Computed properties of HfCrS2Te2 (P2/m)

The starting structure is that of CrTe2 (P-3m1), with half of the Cr replaced by Hf and half of the Te replaced by S in one ordered arrangement.

The geometry is from rev-vdW-DF2 (VASP, 500 eV cutoff) under symmetry constraints. Single-point runs followed with r2SCAN+rVV10 (VASP).

Computing times, on virtual CPUs of a shared Intel Xeon server
Method | k-points | One run
rev-vdW-DF2 (VASP) | 6×10×6 | 3.1 min on 8 CPUs
r2SCAN+rVV10 (VASP) | 6×10×6 | 12 min on 2 CPUs
HSE06 (VASP) | 3×6×3 | 10 min on 16 CPUs
One run is the wall time to compute the 6-atom cell from scratch, at fixed geometry with those k-points, plus any analysis of its bands, orbitals and charges, which differs between methods.

The formation energy's elemental references include the S8 molecule. The density of states is a broadened average over interpolated bands, and can be 20% or more from the value at the Fermi level itself. Bulk HfCrS2Te2 was computed with parallel spins. At its relaxed geometry under rev-vdW-DF2, one antiparallel start ends about 45 meV per magnetic atom higher, and no other order was tried. A review of the runs doubts the density of states from rev-vdW-DF2 (VASP) and r2SCAN+rVV10 (VASP), as the k-mesh, or the interpolation on it, may be too coarse.

Property | Method and value
Formation energy (eV/atom) | rev-vdW-DF2 gives −0.784
Spin moment per atom (μB) | rev-vdW-DF2 gives 0.41, r2SCAN+rVV10 gives 0.43
Volume per atom (Å³) | rev-vdW-DF2 gives 23.24
Density of states at E_F (states/eV per atom) | rev-vdW-DF2 gives 0.44, r2SCAN+rVV10 gives 0.37

It has no band gap in rev-vdW-DF2, and the states at the Fermi level are mainly Cr d, Te p and S p. Local-orbital PBEsol in the program CP2K has no result, as it failed a test of convergence.

The crystal is monoclinic, P2/m (No. 10), with a = 6.133 Å, b = 3.603 Å, c = 6.326 Å, β = 93.9°. Its sites are S 2n (0.166, 1/2, 0.705); Cr 1c (0, 0, 1/2); Te 2m (0.299, 0, 0.195); Hf 1h (1/2, 1/2, 1/2).